Relaxed structures: WMo3O12

Biaxial strain was applied to WMo3O12 in the (001) plane. Positive strain is tensile. Indices refer to the conventional cell of the ordered crystal (Pm). The atoms and the rest of the lattice relaxed, so that the only stress is the imposed one.

WMo3O12 (Pm), relaxed in r2SCAN+rVV10:
{"group": "Pm", "cell": {"a": 3.867, "b": 3.69, "c": 13.817, "beta": 90.07}, "sites": [["Mo", "1a", 0.5718, 0, 0.3955], ["Mo", "1b", 0.07, 0.5, 0.1059], ["Mo", "1b", 0.4286, 0.5, 0.6053], ["O", "1a", 0.0198, 0, 0.4122], ["O", "1a", 0.4785, 0, 0.912], ["O", "1a", 0.5015, 0, 0.5664], ["O", "1a", 0.5317, 0, 0.275], ["O", "1a", 0.9674, 0, 0.773], ["O", "1a", 0.9975, 0, 0.0665], ["O", "1b", 0.032, 0.5, 0.226], ["O", "1b", 0.4671, 0.5, 0.7254], ["O", "1b", 0.4987, 0.5, 0.4331], ["O", "1b", 0.518, 0.5, 0.0886], ["O", "1b", 0.9805, 0.5, 0.5876], ["O", "1b", 0.9983, 0.5, 0.9327], ["W", "1a", 0.9385, 0, 0.8948]]}

WMo3O12 (Pm), -2.4% biaxial strain in the (001) plane, relaxed in r2SCAN+rVV10:
{"group": "Pm", "cell": {"a": 3.774, "b": 3.602, "c": 14.367, "beta": 90.16}, "sites": [["Mo", "1a", 0.5587, 0, 0.3938], ["Mo", "1b", 0.0558, 0.5, 0.1075], ["Mo", "1b", 0.4425, 0.5, 0.6068], ["O", "1a", 0.0189, 0, 0.4138], ["O", "1a", 0.4796, 0, 0.9129], ["O", "1a", 0.5096, 0, 0.5658], ["O", "1a", 0.5307, 0, 0.2778], ["O", "1a", 0.9697, 0, 0.776], ["O", "1a", 0.9895, 0, 0.0659], ["O", "1b", 0.0023, 0.5, 0.934], ["O", "1b", 0.0306, 0.5, 0.2232], ["O", "1b", 0.4694, 0.5, 0.7226], ["O", "1b", 0.491, 0.5, 0.4337], ["O", "1b", 0.516, 0.5, 0.0871], ["O", "1b", 0.9821, 0.5, 0.5861], ["W", "1a", 0.9536, 0, 0.8932]]}

WMo3O12 (Pm), -1.2% biaxial strain in the (001) plane, relaxed in r2SCAN+rVV10:
{"group": "Pm", "cell": {"a": 3.821, "b": 3.646, "c": 14.07, "beta": 90.11}, "sites": [["Mo", "1a", 0.5651, 0, 0.3946], ["Mo", "1b", 0.0631, 0.5, 0.1067], ["Mo", "1b", 0.4355, 0.5, 0.6061], ["O", "1a", 0.0193, 0, 0.4129], ["O", "1a", 0.479, 0, 0.9124], ["O", "1a", 0.5059, 0, 0.5661], ["O", "1a", 0.5311, 0, 0.2762], ["O", "1a", 0.9684, 0, 0.7743], ["O", "1a", 0.9932, 0, 0.0662], ["O", "1b", 0.0011, 0.5, 0.9333], ["O", "1b", 0.0317, 0.5, 0.2248], ["O", "1b", 0.4679, 0.5, 0.7242], ["O", "1b", 0.4942, 0.5, 0.4333], ["O", "1b", 0.5173, 0.5, 0.0879], ["O", "1b", 0.9811, 0.5, 0.587], ["W", "1a", 0.9462, 0, 0.894]]}

WMo3O12 (Pm), +1.2% biaxial strain in the (001) plane, relaxed in rVV10:
{"group": "Pm", "cell": {"a": 3.953, "b": 3.776, "c": 13.905, "beta": 90.05}, "sites": [["Mo", "1a", 0.5756, 0, 0.3961], ["Mo", "1b", 0.074, 0.5, 0.1054], ["Mo", "1b", 0.4246, 0.5, 0.6045], ["O", "1a", 0.0017, 0, 0.0671], ["O", "1a", 0.0188, 0, 0.4116], ["O", "1a", 0.4793, 0, 0.9116], ["O", "1a", 0.4973, 0, 0.5667], ["O", "1a", 0.5313, 0, 0.2749], ["O", "1a", 0.9675, 0, 0.7727], ["O", "1b", 0.0319, 0.5, 0.2263], ["O", "1b", 0.4673, 0.5, 0.7254], ["O", "1b", 0.503, 0.5, 0.4326], ["O", "1b", 0.5172, 0.5, 0.0892], ["O", "1b", 0.9814, 0.5, 0.5881], ["O", "1b", 0.9951, 0.5, 0.9322], ["W", "1a", 0.9342, 0, 0.8954]]}

WMo3O12 (Pm), +1.2% biaxial strain in the (001) plane, relaxed in r2SCAN+rVV10:
{"group": "Pm", "cell": {"a": 3.913, "b": 3.735, "c": 13.583, "beta": 90.04}, "sites": [["Mo", "1a", 0.5779, 0, 0.3963], ["Mo", "1b", 0.0769, 0.5, 0.1051], ["Mo", "1b", 0.4218, 0.5, 0.6044], ["O", "1a", 0.0025, 0, 0.0666], ["O", "1a", 0.0196, 0, 0.4116], ["O", "1a", 0.4788, 0, 0.9117], ["O", "1a", 0.4965, 0, 0.5665], ["O", "1a", 0.5311, 0, 0.2739], ["O", "1a", 0.9676, 0, 0.7718], ["O", "1b", 0.0323, 0.5, 0.2271], ["O", "1b", 0.4666, 0.5, 0.7265], ["O", "1b", 0.5033, 0.5, 0.4329], ["O", "1b", 0.5186, 0.5, 0.0891], ["O", "1b", 0.9801, 0.5, 0.5882], ["O", "1b", 0.9948, 0.5, 0.9324], ["W", "1a", 0.9315, 0, 0.8957]]}

WMo3O12 (Pm), +2.4% biaxial strain in the (001) plane, relaxed in rVV10:
{"group": "Pm", "cell": {"a": 4.0, "b": 3.82, "c": 13.677, "beta": 90.03}, "sites": [["Mo", "1a", 0.5816, 0, 0.397], ["Mo", "1b", 0.0804, 0.5, 0.1046], ["Mo", "1b", 0.4184, 0.5, 0.6037], ["O", "1a", 0.0067, 0, 0.0671], ["O", "1a", 0.0185, 0, 0.4111], ["O", "1a", 0.4797, 0, 0.9113], ["O", "1a", 0.4922, 0, 0.5667], ["O", "1a", 0.5306, 0, 0.2739], ["O", "1a", 0.9677, 0, 0.7716], ["O", "1b", 0.0317, 0.5, 0.2273], ["O", "1b", 0.4675, 0.5, 0.7264], ["O", "1b", 0.5079, 0.5, 0.4327], ["O", "1b", 0.5173, 0.5, 0.0897], ["O", "1b", 0.9815, 0.5, 0.5886], ["O", "1b", 0.991, 0.5, 0.932], ["W", "1a", 0.9273, 0, 0.8963]]}

WMo3O12 (Pm), +2.4% biaxial strain in the (001) plane, relaxed in r2SCAN+rVV10:
{"group": "Pm", "cell": {"a": 3.96, "b": 3.779, "c": 13.37, "beta": 90.01}, "sites": [["Mo", "1a", 0.584, 0, 0.3972], ["Mo", "1b", 0.0832, 0.5, 0.1043], ["Mo", "1b", 0.4156, 0.5, 0.6036], ["O", "1a", 0.0076, 0, 0.0666], ["O", "1a", 0.0194, 0, 0.411], ["O", "1a", 0.4791, 0, 0.9113], ["O", "1a", 0.4912, 0, 0.5665], ["O", "1a", 0.5306, 0, 0.273], ["O", "1a", 0.9679, 0, 0.7708], ["O", "1b", 0.0319, 0.5, 0.2281], ["O", "1b", 0.467, 0.5, 0.7275], ["O", "1b", 0.5086, 0.5, 0.4329], ["O", "1b", 0.5185, 0.5, 0.0897], ["O", "1b", 0.9803, 0.5, 0.5888], ["O", "1b", 0.9903, 0.5, 0.9323], ["W", "1a", 0.9246, 0, 0.8965]]}

WMo3O12 (Pm), +2.4% biaxial strain in the (001) plane, other dimensions held, relaxed in rVV10:
{"group": "Pm", "cell": {"a": 4.0, "b": 3.82, "c": 14.15, "beta": 90.08}, "sites": [["Mo", "1a", 0.5794, 0, 0.3996], ["Mo", "1b", 0.0785, 0.5, 0.1019], ["Mo", "1b", 0.4204, 0.5, 0.6014], ["O", "1a", 0.006, 0, 0.0653], ["O", "1a", 0.0169, 0, 0.4134], ["O", "1a", 0.4811, 0, 0.9131], ["O", "1a", 0.4932, 0, 0.5652], ["O", "1a", 0.5296, 0, 0.2806], ["O", "1a", 0.9684, 0, 0.778], ["O", "1b", 0.031, 0.5, 0.2205], ["O", "1b", 0.4685, 0.5, 0.7201], ["O", "1b", 0.5068, 0.5, 0.4345], ["O", "1b", 0.516, 0.5, 0.0876], ["O", "1b", 0.9829, 0.5, 0.5868], ["O", "1b", 0.9919, 0.5, 0.9335], ["W", "1a", 0.9294, 0, 0.8985]]}

WMo3O12 (Pm), +2.4% biaxial strain in the (001) plane, other dimensions held, relaxed in r2SCAN+rVV10:
{"group": "Pm", "cell": {"a": 3.96, "b": 3.779, "c": 13.813, "beta": 90.07}, "sites": [["Mo", "1a", 0.582, 0, 0.3997], ["Mo", "1b", 0.0814, 0.5, 0.1016], ["Mo", "1b", 0.4177, 0.5, 0.6013], ["O", "1a", 0.007, 0, 0.0648], ["O", "1a", 0.018, 0, 0.4132], ["O", "1a", 0.4803, 0, 0.9131], ["O", "1a", 0.4921, 0, 0.565], ["O", "1a", 0.5298, 0, 0.2795], ["O", "1a", 0.968, 0, 0.7771], ["O", "1b", 0.0314, 0.5, 0.2214], ["O", "1b", 0.4682, 0.5, 0.7212], ["O", "1b", 0.5077, 0.5, 0.4348], ["O", "1b", 0.5173, 0.5, 0.0876], ["O", "1b", 0.9816, 0.5, 0.587], ["O", "1b", 0.9911, 0.5, 0.9338], ["W", "1a", 0.9264, 0, 0.8988]]}
